Relaxed structures: Ta2GaC

In Ta2GaC, one Ga atom in 8 was replaced by Ag, Sb or Bi. All runs used one cell of 32 atoms, in which the atoms and the lattice relaxed.

Ta2GaC (P63/mmc), relaxed in r2SCAN+D3(BJ):
{"group": "P6_3/mmc", "cell": {"a": 3.092, "c": 13.52}, "sites": [["C", "2a", 0, 0, 0], ["Ga", "2c", "1/3", "2/3", 0.25], ["Ta", "4f", "1/3", "2/3", 0.5912]]}

Ag substituting for Ga in Ta2GaC (P63/mmc), 1 in 8, relaxed in r2SCAN:
{"group": "P-6m2", "cell": {"a": 6.223, "c": 13.639}, "sites": [["Ag", "1a", 0, 0, 0], ["C", "2h", "1/3", "2/3", 0.2514], ["C", "6n", 0.3352, 0.1676, 0.2518], ["Ga", "1f", "2/3", "1/3", 0.5], ["Ga", "3j", 0.0055, 0.5027, 0], ["Ga", "3k", 0.1649, 0.3298, 0.5], ["Ta", "2g", 0, 0, 0.3413], ["Ta", "2i", "2/3", "1/3", 0.1611], ["Ta", "6n", 0.1667, 0.3335, 0.1636], ["Ta", "6n", 0.5002, 0.0004, 0.3424]]}

Ag substituting for Ga in Ta2GaC (P63/mmc), 1 in 8, relaxed in PBEsol:
{"group": "P-6m2", "cell": {"a": 6.196, "c": 13.574}, "sites": [["Ag", "1a", 0, 0, 0], ["C", "2h", "1/3", "2/3", 0.2515], ["C", "6n", 0.3349, 0.1675, 0.2517], ["Ga", "1f", "2/3", "1/3", 0.5], ["Ga", "3j", 0.0035, 0.5018, 0], ["Ga", "3k", 0.1651, 0.3301, 0.5], ["Ta", "2g", 0, 0, 0.3411], ["Ta", "2i", "2/3", "1/3", 0.1615], ["Ta", "6n", 0.1668, 0.3335, 0.1636], ["Ta", "6n", 0.5002, 0.0004, 0.3421]]}

Ag substituting for Ga in Ta2GaC (P63/mmc), 1 in 8, relaxed in r2SCAN+D3(BJ):
{"group": "P-6m2", "cell": {"a": 6.198, "c": 13.583}, "sites": [["Ag", "1a", 0, 0, 0], ["C", "2h", "1/3", "2/3", 0.2513], ["C", "6n", 0.3352, 0.1676, 0.2517], ["Ga", "1f", "2/3", "1/3", 0.5], ["Ga", "3j", 0.0057, 0.5028, 0], ["Ga", "3k", 0.1649, 0.3298, 0.5], ["Ta", "2g", 0, 0, 0.3415], ["Ta", "2i", "2/3", "1/3", 0.1606], ["Ta", "6n", 0.1667, 0.3335, 0.1632], ["Ta", "6n", 0.5002, 0.0004, 0.3427]]}

Ag substituting for Ga in Ta2GaC (P63/mmc), 1 in 8, relaxed in HSE06:
{"group": "P-6m2", "cell": {"a": 6.214, "c": 13.669}, "sites": [["Ag", "1a", 0, 0, 0], ["C", "2h", "1/3", "2/3", 0.2515], ["C", "6n", 0.335, 0.1675, 0.2519], ["Ga", "1f", "2/3", "1/3", 0.5], ["Ga", "3j", 0.0044, 0.5022, 0], ["Ga", "3k", 0.1649, 0.3298, 0.5], ["Ta", "2g", 0, 0, 0.3406], ["Ta", "2i", "2/3", "1/3", 0.1622], ["Ta", "6n", 0.1668, 0.3335, 0.1645], ["Ta", "6n", 0.5002, 0.0004, 0.3417]]}

Sb substituting for Ga in Ta2GaC (P63/mmc), 1 in 8, relaxed in r2SCAN:
{"group": "P-6m2", "cell": {"a": 6.258, "c": 13.548}, "sites": [["C", "2h", "1/3", "2/3", 0.2524], ["C", "6n", 0.3335, 0.1668, 0.2518], ["Ga", "1f", "2/3", "1/3", 0.5], ["Ga", "3j", 0.5016, 0.0033, 0], ["Ga", "3k", 0.1665, 0.333, 0.5], ["Sb", "1a", 0, 0, 0], ["Ta", "2g", 0, 0, 0.3415], ["Ta", "2i", "2/3", "1/3", 0.1609], ["Ta", "6n", 0.1676, 0.3351, 0.1626], ["Ta", "6n", 0.5005, 0.0011, 0.3415]]}

Sb substituting for Ga in Ta2GaC (P63/mmc), 1 in 8, relaxed in PBEsol:
{"group": "P-6m2", "cell": {"a": 6.229, "c": 13.494}, "sites": [["C", "2h", "1/3", "2/3", 0.2524], ["C", "6n", 0.3336, 0.1668, 0.2517], ["Ga", "1f", "2/3", "1/3", 0.5], ["Ga", "3j", 0.5016, 0.0033, 0], ["Ga", "3k", 0.1665, 0.333, 0.5], ["Sb", "1a", 0, 0, 0], ["Ta", "2g", 0, 0, 0.3413], ["Ta", "2i", "2/3", "1/3", 0.1611], ["Ta", "6n", 0.1676, 0.3352, 0.1627], ["Ta", "6n", 0.5005, 0.001, 0.3413]]}

Sb substituting for Ga in Ta2GaC (P63/mmc), 1 in 8, relaxed in r2SCAN+D3(BJ):
{"group": "P-6m2", "cell": {"a": 6.233, "c": 13.493}, "sites": [["C", "2h", "1/3", "2/3", 0.2524], ["C", "6n", 0.3335, 0.1668, 0.2517], ["Ga", "1f", "2/3", "1/3", 0.5], ["Ga", "3j", 0.5014, 0.0027, 0], ["Ga", "3k", 0.1665, 0.333, 0.5], ["Sb", "1a", 0, 0, 0], ["Ta", "2g", 0, 0, 0.3418], ["Ta", "2i", "2/3", "1/3", 0.1604], ["Ta", "6n", 0.1676, 0.3352, 0.1622], ["Ta", "6n", 0.5005, 0.001, 0.3418]]}

Sb substituting for Ga in Ta2GaC (P63/mmc), 1 in 8, relaxed in HSE06:
{"group": "P-6m2", "cell": {"a": 6.248, "c": 13.56}, "sites": [["C", "2h", "1/3", "2/3", 0.2519], ["C", "6n", 0.3334, 0.1667, 0.2515], ["Ga", "1f", "2/3", "1/3", 0.5], ["Ga", "3j", 0.5021, 0.0042, 0], ["Ga", "3k", 0.1666, 0.3332, 0.5], ["Sb", "1a", 0, 0, 0], ["Ta", "2g", 0, 0, 0.3406], ["Ta", "2i", "2/3", "1/3", 0.1616], ["Ta", "6n", 0.1673, 0.3346, 0.1629], ["Ta", "6n", 0.5004, 0.0009, 0.3404]]}

Bi substituting for Ga in Ta2GaC (P63/mmc), 1 in 8, relaxed in r2SCAN:
{"group": "P-6m2", "cell": {"a": 6.265, "c": 13.617}, "sites": [["Bi", "1a", 0, 0, 0], ["C", "2h", "1/3", "2/3", 0.2544], ["C", "6n", 0.3343, 0.1671, 0.253], ["Ga", "1f", "2/3", "1/3", 0.5], ["Ga", "3j", 0.0017, 0.5008, 0], ["Ga", "3k", 0.1662, 0.3323, 0.5], ["Ta", "2g", 0, 0, 0.3422], ["Ta", "2i", "2/3", "1/3", 0.1609], ["Ta", "6n", 0.1686, 0.3372, 0.1654], ["Ta", "6n", 0.5009, 0.0019, 0.3424]]}

Bi substituting for Ga in Ta2GaC (P63/mmc), 1 in 8, relaxed in PBEsol:
{"group": "P-6m2", "cell": {"a": 6.235, "c": 13.56}, "sites": [["Bi", "1a", 0, 0, 0], ["C", "2h", "1/3", "2/3", 0.2545], ["C", "6n", 0.3343, 0.1671, 0.2529], ["Ga", "1f", "2/3", "1/3", 0.5], ["Ga", "3j", 0.0009, 0.5004, 0], ["Ga", "3k", 0.1662, 0.3323, 0.5], ["Ta", "2g", 0, 0, 0.342], ["Ta", "2i", "2/3", "1/3", 0.1614], ["Ta", "6n", 0.1686, 0.3372, 0.1654], ["Ta", "6n", 0.5009, 0.0017, 0.3423]]}

Bi substituting for Ga in Ta2GaC (P63/mmc), 1 in 8, relaxed in r2SCAN+D3(BJ):
{"group": "P-6m2", "cell": {"a": 6.238, "c": 13.564}, "sites": [["Bi", "1a", 0, 0, 0], ["C", "2h", "1/3", "2/3", 0.2545], ["C", "6n", 0.3343, 0.1672, 0.2529], ["Ga", "1f", "2/3", "1/3", 0.5], ["Ga", "3j", 0.0021, 0.5011, 0], ["Ga", "3k", 0.1662, 0.3324, 0.5], ["Ta", "2g", 0, 0, 0.3425], ["Ta", "2i", "2/3", "1/3", 0.1605], ["Ta", "6n", 0.1686, 0.3372, 0.165], ["Ta", "6n", 0.5009, 0.0019, 0.3427]]}

Bi substituting for Ga in Ta2GaC (P63/mmc), 1 in 8, relaxed in HSE06:
{"group": "P-6m2", "cell": {"a": 6.255, "c": 13.624}, "sites": [["Bi", "1a", 0, 0, 0], ["C", "2h", "1/3", "2/3", 0.2538], ["C", "6n", 0.3341, 0.1671, 0.2527], ["Ga", "1f", "2/3", "1/3", 0.5], ["Ga", "3j", 0.0002, 0.5001, 0], ["Ga", "3k", 0.1663, 0.3326, 0.5], ["Ta", "2g", 0, 0, 0.3413], ["Ta", "2i", "2/3", "1/3", 0.1618], ["Ta", "6n", 0.1683, 0.3365, 0.1655], ["Ta", "6n", 0.5008, 0.0016, 0.3413]]}
